Trigonal CoSnN2 from first principles

This crystal was derived from MgSnN2 (P3m1; itself made from GaN by substitution) by replacing Mg by Co.

How was it computed?
Structure relaxed by PBE in the program GPAW. Relaxed separately: the machine-learned potential PET-OMat-S and BLYP (VASP).

Computing times, on virtual CPUs of a shared server
Method | k-points | One run
PBE (GPAW) | 12×12×7 | 1.7 min on 6 CPUs
BLYP (VASP) | 12×12×7 | not given
PET-OMat-S | n/a | under 1 s on 1 CPU
One run is the wall time to compute the 4-atom cell from scratch, at fixed geometry with those k-points, plus any analysis of its bands, orbitals and charges, which differs between methods.

The density of states is a broadened average over interpolated bands, and can be 20% or more from the value at the Fermi level itself. The Fermi velocity is from interpolated bands, which at times puts it 10 to 20% too low. The spins were started parallel, and another order may lie lower.

What does the calculation predict?
Property | Method and value
Formation energy (eV/atom) | PBE gives 0.464, PET-OMat-S gives 0.366, BLYP gives 0.489
Spin moment per atom (μB) | PBE gives 0.46, BLYP gives 0.50
Volume per atom (Å³) | PBE gives 13.05, PET-OMat-S gives 13.09, BLYP gives 13.88
Bulk modulus (GPa) | PET-OMat-S gives 113
Density of states at E_F (states/eV per atom) | PBE gives 0.44, BLYP gives 0.48
Mean Fermi velocity (10⁵ m/s) | PBE gives 3.5, BLYP gives 3.1

It has no band gap in PBE, and the states at the Fermi level are mainly Co d.

What is known of its stability?
At 0 K, PET-OMat-S finds no imaginary vibration in a supercell of 16 atoms. In PBE it is unstable against its elements.

Where are the atoms?
The crystal is trigonal (P3m1). Its primitive cell in fractional coordinates:
a, b, c = 3.295, 3.295, 5.551 Å; α, β, γ = 90°, 90°, 120°
N 0 0 0.8456
N 0.6667 0.3333 0.4053
Co 0 0 0.4845
Sn 0.6667 0.3333 0.0146